Relaxed structures: Ru5Co

The amount of Ag in Ru5Co was varied, by putting it in place of one Ru atom (site 5 of 5) in cells of 48 and 12 atoms. In each cell the atoms and the lattice relaxed.

Ag substituting for Ru (site 5 of 5) in Ru5Co (P-3m1), 2.5% Ag, spin-polarized, relaxed in PBEsol:
{"group": "P3m1", "cell": {"a": 5.35, "c": 25.075}, "sites": [["Ag", "1a", 0, 0, 0.4573], ["Co", "1a", 0, 0, 0.1219], ["Co", "1c", "2/3", "1/3", 0.8781], ["Co", "3d", 0.1665, 0.333, 0.8782], ["Co", "3d", 0.5003, 0.0005, 0.1214], ["Ru", "1a", 0, 0, 0.286], ["Ru", "1a", 0, 0, 0.6286], ["Ru", "1a", 0, 0, 0.7976], ["Ru", "1a", 0, 0, 0.9582], ["Ru", "1c", "2/3", "1/3", 0.0414], ["Ru", "1c", "2/3", "1/3", 0.2022], ["Ru", "1c", "2/3", "1/3", 0.3725], ["Ru", "1c", "2/3", "1/3", 0.5419], ["Ru", "1c", "2/3", "1/3", 0.7134], ["Ru", "3d", 0.0014, 0.5007, 0.4575], ["Ru", "3d", 0.1665, 0.3329, 0.0415], ["Ru", "3d", 0.1665, 0.333, 0.2015], ["Ru", "3d", 0.1666, 0.3333, 0.7142], ["Ru", "3d", 0.1681, 0.3362, 0.5455], ["Ru", "3d", 0.1682, 0.3364, 0.3691], ["Ru", "3d", 0.5001, 0.0002, 0.9582], ["Ru", "3d", 0.5001, 0.0003, 0.7984], ["Ru", "3d", 0.5004, 0.0007, 0.2856], ["Ru", "3d", 0.5004, 0.0008, 0.629]]}

Ag substituting for Ru (site 5 of 5) in Ru5Co (P-3m1), 10% Ag, spin-polarized, relaxed in PBEsol:
12
Lattice="2.6784 0 0 -1.3392 2.3195 0 0 0 25.424" pbc="T T T"
Ru 1.339 0.773 1.021
Co 0 1.546 3.028
Ru 1.339 0.773 5.05
Ru 0 1.546 7.157
Ru 1.339 0.773 9.213
Ag 0 1.546 11.627
Ru 1.339 0.773 14.041
Ru 0 1.546 16.099
Ru 1.339 0.773 18.236
Ru 0 1.546 20.357
Co 1.339 0.773 22.356
Ru 0 1.546 24.36
